Computed properties of HfWN2 (P-6)

This crystal was built from HfMoN2 (P-6; itself made from TaN by substitution) by replacing Mo by W.

How was it computed?
PBE: plane-wave DFT (VASP), gave the structure
SevenNet-l3i5: machine-learned potential, relaxed for itself

Computing times, on virtual CPUs of a shared server
Method | k-points | One run
PBE (VASP) | 7×7×6 | 96 s on 4 CPUs
MS2 (VASP) | 7×7×6 | 4.8 min on 4 CPUs
SevenNet-l3i5 | n/a | under 1 s on 1 CPU
One run is the wall time to compute the 12-atom cell from scratch, at fixed geometry with those k-points, plus any analysis of its bands, orbitals and charges, which differs between methods.

The density of states is a broadened average over interpolated bands, and can be 20% or more from the value at the Fermi level itself.

Where are the atoms?
The crystal is hexagonal (P-6). Its primitive cell in POSCAR format:
HfWN2
1.0
0 2.6343 -4.5627
0 2.6343 4.5627
5.8602 0 0
N W Hf
6 3 3
Direct
0.3841 0.0057 0.7464
0.6216 0.6159 0.7464
0.9943 0.3784 0.7464
0.3841 0.0057 0.2536
0.6216 0.6159 0.2536
0.9943 0.3784 0.2536
0 0 0.7577
0 0 0.2423
0.6667 0.3333 0.5
0.3333 0.6667 0
0.6667 0.3333 0
0.3333 0.6667 0.5

What does the calculation predict?
Property | Method and value
Formation energy (eV/atom) | PBE gives −1.088, SevenNet-l3i5 gives −0.948
Volume per atom (Å³) | PBE gives 11.74, SevenNet-l3i5 gives 11.72
Bulk modulus (GPa) | SevenNet-l3i5 gives 290
Density of states within 0.4 eV of E_F (states/eV per atom) | PBE gives 0.13

It has no band gap in PBE, and the states at the Fermi level are mainly W d. Local-orbital PBEsol in the program CP2K disagrees on the formation energy, giving −1.407 eV/atom.

What is known of its stability?
At 0 K, SevenNet-l3i5 finds no imaginary vibration in a supercell of 48 atoms.